Relaxed structures from a DFT study of N on As's site in GaAs (F-43m); neutral

They can include metastable forms, forms that only their symmetry keeps from distorting, and reference structures, such as a clean host or a free molecule. Many lattices were held, and may come from another functional.

A supercell with the defect (31 As, 32 Ga and 1 N atoms), relaxed in r2SCAN:
64
Lattice="0 11.3437 0 -11.3437 0 0 0 0 11.3437" pbc="T T T"
Ga -5.682 -0.001 0
Ga -2.824 2.833 0
Ga -5.703 5.638 0.001
Ga -11.342 5.659 0
Ga -8.508 8.517 0
Ga -2.803 8.538 0.001
Ga -11.128 0.213 0.213
Ga -8.721 2.62 0.214
N -9.923 1.417 1.416
As -4.252 1.417 1.416
As -7.157 4.184 1.415
As -1.346 4.184 1.417
As -9.924 7.089 1.416
As -4.252 7.089 1.416
As -7.157 9.994 1.417
As -1.346 9.994 1.415
Ga -8.721 0.213 2.62
Ga -11.128 2.62 2.62
Ga -2.824 -0.001 2.834
Ga -5.682 2.833 2.834
Ga -2.803 5.638 2.833
Ga -8.508 5.659 2.834
Ga -11.342 8.517 2.834
Ga -5.702 8.538 2.833
As -7.157 1.416 4.182
As -1.346 1.418 4.182
As -9.924 4.184 4.182
As -4.251 4.248 4.246
As -7.093 7.09 4.246
As -1.41 7.088 4.246
As -4.253 9.93 4.246
As -9.923 9.994 4.182
Ga -5.702 0 5.639
Ga -2.803 2.833 5.639
Ga -11.341 5.638 5.639
Ga -8.508 8.538 5.639
Ga -11.342 -0.001 5.66
Ga -8.508 2.833 5.66
Ga -5.67 5.67 5.671
Ga -2.835 8.505 5.671
As -9.924 1.417 7.088
As -4.252 1.417 7.088
As -7.093 4.248 7.089
As -1.41 4.248 7.087
As -9.923 7.089 7.088
As -4.252 7.089 7.088
As -7.093 9.93 7.087
As -1.41 9.93 7.089
Ga -8.508 -0.001 8.518
Ga -2.803 0 8.538
Ga -11.342 2.833 8.518
Ga -5.702 2.832 8.538
Ga -8.508 5.638 8.539
Ga -2.835 5.67 8.506
Ga -11.341 8.538 8.538
Ga -5.67 8.505 8.506
As -4.253 4.248 9.929
As -7.093 7.088 9.929
As -1.41 7.09 9.929
As -4.251 9.93 9.929
As -7.157 1.418 9.993
As -1.346 1.416 9.993
As -9.923 4.184 9.993
As -9.925 9.994 9.993

A supercell with the defect (107 As, 108 Ga and 1 N atoms), relaxed in r2SCAN:
216
Lattice="0 17.0155 0 -17.0155 0 0 0 0 17.0155" pbc="T T T"
Ga -5.667 0.006 0.006
Ga -8.511 2.83 0.006
Ga -11.395 5.62 0.003
Ga -5.665 5.667 0.003
Ga -14.185 8.504 0.006
Ga -8.52 8.495 0.004
Ga -2.83 8.502 0.003
Ga -17.008 11.348 0.006
Ga -11.348 11.349 0.003
Ga -5.658 11.357 0.003
Ga -8.513 14.185 0.003
Ga -2.783 14.232 0.001
Ga -16.794 0.221 0.221
Ga -14.4 2.615 0.22
N -15.597 1.417 1.417
As -9.938 1.418 1.417
As -4.241 1.418 1.418
As -12.842 4.173 1.419
As -7.089 4.25 1.418
As -1.337 4.173 1.417
As -15.597 7.077 1.417
As -9.956 7.059 1.414
As -4.222 7.058 1.422
As -12.765 9.925 1.418
As -7.089 9.925 1.418
As -1.414 9.925 1.418
As -15.597 12.774 1.417
As -9.956 12.792 1.422
As -4.223 12.792 1.413
As -7.089 15.601 1.418
As -12.842 15.678 1.417
As -1.338 15.677 1.418
Ga -14.4 0.221 2.614
Ga -16.794 2.614 2.614
Ga -8.511 0.006 2.829
Ga -11.358 2.839 2.839
Ga -5.667 2.829 2.829
Ga -2.783 5.619 2.833
Ga -14.176 5.657 2.839
Ga -8.513 5.666 2.832
Ga -17.009 8.503 2.829
Ga -11.348 8.502 2.832
Ga -5.658 8.494 2.831
Ga -14.186 11.348 2.829
Ga -2.83 11.349 2.832
Ga -8.52 11.357 2.831
Ga -11.396 14.232 2.833
Ga -5.666 14.184 2.832
Ga -0.003 14.195 2.839
Ga -2.82 17.012 2.839
As -12.842 1.418 4.173
As -7.089 1.417 4.25
As -1.338 1.417 4.174
As -15.596 4.173 4.173
As -4.243 4.244 4.244
As -7.089 7.085 4.248
As -1.408 7.079 4.244
As -15.597 9.925 4.25
As -9.93 9.926 4.248
As -4.249 9.924 4.248
As -12.771 12.771 4.244
As -7.09 12.766 4.248
As -9.936 15.606 4.244
As -15.597 15.677 4.174
As -9.931 4.251 4.251
As -12.764 7.084 4.251
As -1.415 12.766 4.251
As -4.248 15.6 4.251
Ga -11.396 0.002 5.619
Ga -2.783 2.834 5.619
Ga -17.012 5.619 5.619
Ga -14.181 14.232 5.619
Ga -5.666 0.003 5.666
Ga -14.175 2.839 5.655
Ga -8.513 2.832 5.666
Ga -11.344 5.671 5.67
Ga -5.666 5.666 5.666
Ga -14.183 8.502 5.666
Ga -8.507 8.508 5.667
Ga -2.83 8.502 5.666
Ga -17.012 11.349 5.666
Ga -11.349 11.349 5.666
Ga -5.671 11.343 5.667
Ga -8.513 14.185 5.666
Ga -2.834 14.18 5.67
Ga -0.003 17.012 5.656
As -15.597 1.418 7.076
As -9.956 1.413 7.058
As -4.223 1.422 7.059
As -7.089 4.248 7.085
As -1.408 4.244 7.079
As -12.764 4.251 7.084
As -15.602 7.058 7.058
As -9.926 7.089 7.089
As -4.251 7.086 7.087
As -12.767 9.926 7.085
As -7.089 9.925 7.087
As -1.412 9.924 7.085
As -15.593 12.792 7.059
As -9.928 12.764 7.087
As -4.253 12.761 7.089
As -12.77 15.606 7.079
As -7.09 15.602 7.085
As -1.415 15.6 7.084
Ga -14.186 0.006 8.503
Ga -8.521 0.004 8.494
Ga -2.83 0.003 8.502
Ga -17.008 2.829 8.503
Ga -11.348 2.832 8.501
Ga -5.658 2.832 8.494
Ga -14.182 5.667 8.501
Ga -8.507 5.668 8.507
Ga -2.83 5.666 8.502
Ga -17.011 8.494 8.494
Ga -11.347 8.508 8.507
Ga -5.67 8.506 8.506
Ga -8.508 11.345 8.506
Ga -2.831 11.343 8.507
Ga -14.183 11.357 8.494
Ga -17.012 14.184 8.502
Ga -11.349 14.185 8.502
Ga -5.671 14.183 8.507
As -12.765 1.417 9.925
As -7.09 1.417 9.925
As -1.414 1.417 9.925
As -15.597 4.25 9.925
As -9.93 4.248 9.926
As -4.249 4.248 9.925
As -12.767 7.084 9.926
As -7.09 7.087 9.925
As -1.412 7.085 9.925
As -15.597 9.925 9.925
As -9.927 9.925 9.925
As -4.251 9.925 9.925
As -12.767 12.766 9.925
As -7.089 12.763 9.925
As -1.412 12.766 9.926
As -15.597 15.601 9.925
As -9.93 15.602 9.925
As -4.249 15.602 9.926
Ga -17.009 0.006 11.347
Ga -11.348 0.003 11.349
Ga -14.185 2.83 11.347
Ga -2.83 2.832 11.348
Ga -17.012 5.666 11.348
Ga -11.349 5.666 11.349
Ga -5.671 5.668 11.343
Ga -8.509 8.506 11.344
Ga -2.831 8.508 11.343
Ga -11.347 11.343 11.343
Ga -5.67 11.345 11.344
Ga -14.183 14.184 11.349
Ga -8.507 14.183 11.343
Ga -2.83 14.185 11.349
Ga -5.658 0.004 11.356
Ga -8.52 2.832 11.356
Ga -14.183 8.495 11.356
Ga -17.01 11.357 11.356
As -15.597 1.418 12.773
As -9.956 1.422 12.792
As -4.223 1.413 12.792
As -12.771 4.244 12.772
As -7.09 4.248 12.766
As -1.415 4.251 12.767
As -15.593 7.059 12.792
As -9.928 7.086 12.764
As -4.253 7.089 12.762
As -12.767 9.925 12.766
As -7.089 9.925 12.763
As -1.412 9.926 12.766
As -15.602 12.792 12.792
As -9.926 12.761 12.762
As -4.251 12.764 12.764
As -12.764 15.599 12.767
As -7.089 15.602 12.766
As -1.409 15.606 12.772
Ga -8.513 0.003 14.184
Ga -2.783 0.003 14.232
Ga -11.395 2.832 14.231
Ga -5.665 2.832 14.184
Ga -0.003 2.839 14.194
Ga -14.182 5.62 14.231
Ga -8.513 5.666 14.185
Ga -2.834 5.671 14.18
Ga -17.012 8.502 14.184
Ga -11.349 8.502 14.185
Ga -5.671 8.507 14.183
Ga -14.182 11.349 14.184
Ga -8.507 11.343 14.183
Ga -2.83 11.349 14.185
Ga -17.012 14.232 14.232
Ga -11.344 14.18 14.18
Ga -5.666 14.185 14.185
Ga -14.176 17.012 14.194
As -7.089 1.417 15.601
As -9.936 4.244 15.607
As -4.248 4.251 15.6
As -12.771 7.079 15.607
As -7.09 7.084 15.603
As -1.415 7.084 15.6
As -15.597 9.925 15.601
As -9.93 9.925 15.603
As -4.249 9.926 15.603
As -12.764 12.766 15.6
As -7.089 12.766 15.603
As -1.408 12.771 15.606
As -9.931 15.599 15.6
As -4.243 15.606 15.606
As -12.841 1.416 15.677
As -1.337 1.418 15.677
As -15.599 4.173 15.677
As -15.596 15.678 15.677
Ga -2.819 2.839 17.011
Ga -0.003 5.657 17.012
Ga -14.175 14.195 17.011
Ga -11.358 17.012 17.012

A supercell with the defect (31 As, 32 Ga and 1 N atoms), relaxed in HSE06 with r2SCAN's correction to the forces for the k-mesh:
64
Lattice="0 11.3332 0 -11.3332 0 0 0 0 11.3332" pbc="T T T"
Ga -5.677 -0.001 -0.001
Ga -2.821 2.831 0
Ga -5.697 5.633 0.001
Ga -11.331 5.653 0
Ga -8.5 8.509 0
Ga -2.8 8.53 0.001
Ga -11.117 0.214 0.214
Ga -8.714 2.616 0.214
N -9.915 1.416 1.415
As -4.248 1.416 1.415
As -7.151 4.179 1.413
As -1.345 4.179 1.416
As -9.915 7.082 1.415
As -4.248 7.082 1.414
As -7.152 9.986 1.416
As -1.344 9.986 1.414
Ga -8.714 0.213 2.617
Ga -11.117 2.617 2.618
Ga -2.821 -0.001 2.831
Ga -5.676 2.831 2.831
Ga -2.8 5.633 2.829
Ga -8.499 5.654 2.831
Ga -11.331 8.509 2.831
Ga -5.697 8.53 2.829
As -7.151 1.414 4.178
As -1.345 1.417 4.178
As -9.916 4.179 4.178
As -4.247 4.243 4.242
As -7.087 7.083 4.242
As -1.409 7.081 4.243
As -4.249 9.921 4.243
As -9.913 9.986 4.178
Ga -5.697 0.001 5.633
Ga -2.8 2.829 5.634
Ga -11.329 5.633 5.634
Ga -8.501 8.53 5.633
Ga -11.331 -0.001 5.654
Ga -8.5 2.831 5.654
Ga -5.665 5.665 5.666
Ga -2.832 8.498 5.666
As -9.915 1.416 7.082
As -4.248 1.416 7.081
As -7.087 4.244 7.082
As -1.409 4.243 7.08
As -9.914 7.082 7.081
As -4.248 7.082 7.081
As -7.087 9.921 7.08
As -1.409 9.921 7.083
Ga -8.499 -0.001 8.51
Ga -2.8 0.001 8.531
Ga -11.331 2.831 8.51
Ga -5.697 2.829 8.53
Ga -8.501 5.633 8.531
Ga -2.832 5.665 8.498
Ga -11.329 8.53 8.531
Ga -5.665 8.498 8.498
As -4.249 4.244 9.92
As -7.087 7.081 9.92
As -1.409 7.083 9.92
As -4.247 9.921 9.92
As -7.151 1.418 9.985
As -1.345 1.414 9.985
As -9.913 4.179 9.985
As -9.916 9.986 9.985

A supercell with the defect (31 As, 32 Ga and 1 N atoms), relaxed in PBEsol with r2SCAN's correction to the forces for the k-mesh:
64
Lattice="0 11.3667 0 -11.3667 0 0 0 0 11.3667" pbc="T T T"
Ga -5.693 -0.001 0
Ga -2.829 2.839 0
Ga -5.715 5.649 0.002
Ga -11.364 5.67 0
Ga -8.525 8.535 0
Ga -2.808 8.556 0.001
Ga -11.147 0.217 0.216
Ga -8.742 2.622 0.217
N -9.944 1.42 1.419
As -4.26 1.42 1.419
As -7.174 4.189 1.416
As -1.347 4.19 1.423
As -9.944 7.104 1.419
As -4.261 7.103 1.419
As -7.174 10.017 1.422
As -1.347 10.017 1.414
Ga -8.741 0.217 2.622
Ga -11.147 2.623 2.622
Ga -2.828 -0.001 2.84
Ga -5.693 2.839 2.839
Ga -2.808 5.649 2.838
Ga -8.525 5.67 2.839
Ga -11.364 8.535 2.839
Ga -5.715 8.556 2.838
As -7.174 1.416 4.189
As -1.347 1.425 4.189
As -9.947 4.19 4.189
As -9.939 10.017 4.189
As -4.26 4.256 4.255
As -7.108 7.104 4.255
As -1.413 7.103 4.255
As -4.261 9.95 4.255
Ga -5.715 0.001 5.649
Ga -2.808 2.838 5.649
Ga -11.363 5.649 5.649
Ga -8.526 8.556 5.649
Ga -11.364 -0.001 5.67
Ga -8.525 2.839 5.67
Ga -5.682 5.682 5.683
Ga -2.841 8.523 5.683
As -9.944 1.42 7.102
As -4.261 1.42 7.102
As -7.108 4.256 7.103
As -1.413 4.256 7.102
As -9.944 7.103 7.102
As -4.261 7.103 7.103
As -7.108 9.951 7.102
As -1.414 9.95 7.103
Ga -8.525 -0.001 8.535
Ga -11.364 2.839 8.535
Ga -2.841 5.682 8.524
Ga -5.682 8.523 8.524
Ga -2.808 0.001 8.557
Ga -5.715 2.837 8.557
Ga -8.528 5.649 8.557
Ga -11.363 8.556 8.557
As -4.261 4.256 9.95
As -7.108 7.102 9.95
As -1.413 7.104 9.95
As -4.26 9.951 9.949
As -7.174 1.423 10.016
As -1.347 1.416 10.016
As -9.941 4.189 10.016
As -9.947 10.017 10.016
